Relaxed structures: Ti3Ir

In Ti3Ir, a fraction x of the Ir atoms was replaced by Sb. Every composition used one cell of 8 atoms with 2 of these sites, and the atoms and the lattice relaxed.

Ti3Ir (Pm-3n), relaxed in rMS-RPBEl (VASP):
{"group": "Pm-3n", "cell": {"a": 5.004}, "sites": [["Ir", "2a", 0, 0, 0], ["Ti", "6c", 0, 0.5, 0.25]]}

Ti3Ir (Pm-3n), relaxed in optB88-vdW (CP2K):
{"group": "Pm-3n", "cell": {"a": 5.004}, "sites": [["Ir", "2a", 0, 0, 0], ["Ti", "6c", 0, 0.5, 0.25]]}

Ti6IrSb (Pm-3), relaxed in PBEsol (our DFT code):
{"group": "Pm-3", "cell": {"a": 5.048}, "sites": [["Ir", "1b", 0.5, 0.5, 0.5], ["Sb", "1a", 0, 0, 0], ["Ti", "6f", 0, 0.5, 0.2625]]}

Ti6IrSb (Pm-3), relaxed in LDA (VASP):
{"group": "Pm-3", "cell": {"a": 5.003}, "sites": [["Ir", "1b", 0.5, 0.5, 0.5], ["Sb", "1a", 0, 0, 0], ["Ti", "6f", 0, 0.5, 0.2631]]}

Ti6IrSb (Pm-3), relaxed in rMS-RPBEl (VASP):
{"group": "Pm-3", "cell": {"a": 5.106}, "sites": [["Ir", "1b", 0.5, 0.5, 0.5], ["Sb", "1a", 0, 0, 0], ["Ti", "6f", 0, 0.5, 0.2621]]}

Ti6IrSb (Pm-3), relaxed in r2SCAN+SOC (our DFT code):
{"group": "Pm-3", "cell": {"a": 5.095}, "sites": [["Ir", "1b", 0.5, 0.5, 0.5], ["Sb", "1a", 0, 0, 0], ["Ti", "6f", 0, 0.5, 0.263]]}

Ti6IrSb (Pm-3), relaxed in HSE06 (our DFT code):
{"group": "Pm-3", "cell": {"a": 5.088}, "sites": [["Ir", "1b", 0.5, 0.5, 0.5], ["Sb", "1a", 0, 0, 0], ["Ti", "6f", 0, 0.5, 0.2635]]}

Ti6IrSb (Pm-3), relaxed in HISS (our DFT code):
{"group": "Pm-3", "cell": {"a": 5.075}, "sites": [["Ir", "1b", 0.5, 0.5, 0.5], ["Sb", "1a", 0, 0, 0], ["Ti", "6f", 0, 0.5, 0.2627]]}

Ti6IrSb (Pm-3), relaxed in optB88-vdW (CP2K):
{"group": "Pm-3", "cell": {"a": 5.11}, "sites": [["Ir", "1b", 0.5, 0.5, 0.5], ["Sb", "1a", 0, 0, 0], ["Ti", "6f", 0, 0.5, 0.2631]]}

Ti3Sb (Pm-3n), relaxed in r2SCAN+SOC (our DFT code):
{"group": "Pm-3n", "cell": {"a": 5.201}, "sites": [["Sb", "2a", 0, 0, 0], ["Ti", "6c", 0, 0.5, 0.25]]}

Ti3Sb (Pm-3n), relaxed in HSE06 (our DFT code):
{"group": "Pm-3n", "cell": {"a": 5.184}, "sites": [["Sb", "2a", 0, 0, 0], ["Ti", "6c", 0, 0.5, 0.25]]}

Ti3Sb (Pm-3n), relaxed in HISS (our DFT code):
{"group": "Pm-3n", "cell": {"a": 5.175}, "sites": [["Sb", "2a", 0, 0, 0], ["Ti", "6c", 0, 0.5, 0.25]]}
